Monoclinic W2Nb2CN3 from first principles

W2Nb2CN3 was built from W2Mo2CN3 (Cm; itself made from MoN by substitution) by replacing Mo by Nb.

r2SCAN: meta-GGA DFT (VASP), gave the structure
PBEsol: plane-wave DFT (VASP), relaxed for itself
PET-OMat-S: machine-learned potential, relaxed for itself

Computing times, on virtual CPUs of a shared Intel Xeon server
Method | k-points | One run
r2SCAN (VASP) | 6×6×5 | 2.8 min on 8 CPUs
PBEsol (VASP) | 6×6×5 | 93 s on 8 CPUs
MS2 (VASP) | 6×6×5 | 5.2 min on 6 CPUs
HSEsol (VASP) | 4×4×3 | 17 min on 16 CPUs
PET-OMat-S | n/a | under 1 s on 1 CPU
One run is the wall time to compute the 16-atom cell from scratch, at fixed geometry with those k-points, plus any analysis of its bands, orbitals and charges, which differs between methods.

The formation energy's elemental references include diamond-cubic C. The density of states is a broadened average over interpolated bands, and can be 20% or more from the value at the Fermi level itself.

Monoclinic, Cm (No. 8), with a = 10.085 Å, b = 5.815 Å, c = 5.786 Å, β = 90.0°
C 2a (0.8336, 0, 0.740), 2a (0.6658, 0, 0.241)
N 4b (0.0842, 0.249, 0.735), 2a (0.1665, 0, 0.255), 4b (0.4164, 0.250, 0.242), 2a (0.3327, 0, 0.735)
Nb 4b (0.2490, 0.246, 0.990), 2a (0.5006, 0, 0.491), 2a (0.0019, 0, 0.991)
W 4b (0.2523, 0.261, 0.490), 2a (0.5014, 0, 0.992), 2a (0.9935, 0, 0.493)

Property | r2SCAN | PBEsol | PET-OMat-S
Formation energy (eV/atom) | −0.612 | −0.692 | −0.484
Volume per atom (Å³) | 10.60 | 10.40 | 10.83
Bulk modulus (GPa) | n/a | n/a | 313
Density of states within 0.4 eV of E_F (states/eV per atom) | 0.34 | 0.32 | n/a

It has no band gap in r2SCAN, and the states at the Fermi level are mainly W d and Nb d.

At 0 K, PET-OMat-S finds no imaginary vibration at the zone centre.